Relaxed structures: TaW3S8

One point defect at a time was put into TaW3S8: W vacancy (site 1 of 2); W vacancy (site 2 of 2). The perfect cell has 24 atoms. Its lattice was held, and the atoms relaxed.

A neutral W vacancy (site 1 of 2) in TaW3S8 (Imm2), 24-atom cell, relaxed in r2SCAN+D3(BJ):
23
Lattice="-6.4182 0 0 3.2091 0 -5.5614 1.6046 -12.2688 2.7807" pbc="T T T"
S 1.571 -1.551 -4.627
S -1.624 -1.54 -4.63
S 2.966 -7.433 -3.853
S 0.175 -4.706 -3.671
W -3.238 -0.001 -3.717
W -0.026 -0.006 -3.693
S -0.21 -7.759 -3.625
S -2.856 -4.398 -3.502
W -3.096 -6.167 -1.92
W -0.025 -6.077 -1.87
S -3.241 -1.56 -1.884
S -0.03 -1.593 -1.885
S -0.017 -10.731 -1.842
S 3.171 -10.725 -1.847
S -1.63 -7.772 -1.169
Ta -1.62 -0.002 -0.962
S 1.615 -7.629 -0.924
S 1.693 -4.645 -0.879
S -1.488 -4.719 -0.781
S -1.634 -10.7 0.892
S 1.569 -10.681 0.892
W -4.814 -6.164 1.051
Ta -3.258 -12.263 1.81

A neutral W vacancy (site 1 of 2) in TaW3S8 (Imm2), 24-atom cell, relaxed in rVV10:
23
Lattice="-6.5055 0 0 3.2527 0 -5.6435 1.6264 -12.3544 2.8217" pbc="T T T"
S -1.65 -1.564 -4.699
S 1.596 -1.577 -4.695
S 3.01 -7.504 -3.909
W -3.282 0 -3.768
W -0.025 -0.006 -3.754
S -0.195 -7.817 -3.691
S 0.171 -4.723 -3.726
S -2.903 -4.423 -3.558
S -0.019 -10.79 -1.868
S 3.218 -10.783 -1.874
W -3.142 -6.213 -1.949
W -0.025 -6.118 -1.898
S -3.285 -1.585 -1.91
S -0.03 -1.609 -1.911
S -1.652 -7.837 -1.179
Ta -1.649 -0.001 -0.97
S 1.633 -7.698 -0.941
S 1.715 -4.666 -0.892
S -1.511 -4.741 -0.789
S -1.655 -10.757 0.906
S 1.591 -10.748 0.905
W -4.881 -6.212 1.06
Ta -3.294 -12.347 1.842

A neutral W vacancy (site 2 of 2) in TaW3S8 (Imm2), 24-atom cell, relaxed in r2SCAN+D3(BJ):
23
Lattice="-6.4182 0 0 3.2091 0 -5.5614 1.6046 -12.2688 2.7807" pbc="T T T"
S -1.632 -1.557 -4.63
S 1.632 -1.555 -4.632
W -3.208 0 -3.817
S 0.003 -7.676 -3.705
S 3.206 -7.678 -3.707
S -0.001 -4.59 -3.706
S 3.21 -4.591 -3.705
S 3.237 -10.713 -1.851
W -3.209 -6.137 -1.853
W 0 -6.133 -1.851
S -3.21 -1.524 -1.912
S -0.028 -10.712 -1.849
S 0 -1.629 -1.786
S -1.604 -7.678 -0.924
S 1.604 -7.679 -0.925
S -1.608 -4.591 -0.926
S 1.608 -4.593 -0.924
Ta -4.898 0 -0.905
Ta -1.522 0 -0.907
S -1.605 -10.744 0.868
W -4.814 -6.136 0.929
W -1.604 -6.131 0.928
S 1.605 -10.64 0.994

A neutral W vacancy (site 2 of 2) in TaW3S8 (Imm2), 24-atom cell, relaxed in rVV10:
23
Lattice="-6.5055 0 0 3.2527 0 -5.6435 1.6264 -12.3544 2.8217" pbc="T T T"
S -1.651 -1.575 -4.698
S 1.651 -1.576 -4.697
W -3.253 0 -3.866
S 0.003 -7.743 -3.761
S 3.249 -7.745 -3.763
S -0.001 -4.608 -3.761
S 3.254 -4.61 -3.76
S -0.025 -10.779 -1.876
S 3.278 -10.778 -1.876
W -3.253 -6.181 -1.881
W 0 -6.176 -1.88
S -3.253 -1.546 -1.937
S 0 -1.649 -1.817
S -1.625 -7.745 -0.938
S 1.625 -7.747 -0.94
S -1.63 -4.609 -0.941
S 1.63 -4.612 -0.939
Ta -4.962 0 -0.92
Ta -1.543 0 -0.919
S -1.626 -10.808 0.884
W -4.879 -6.179 0.942
W -1.626 -6.173 0.941
S 1.626 -10.705 1.004
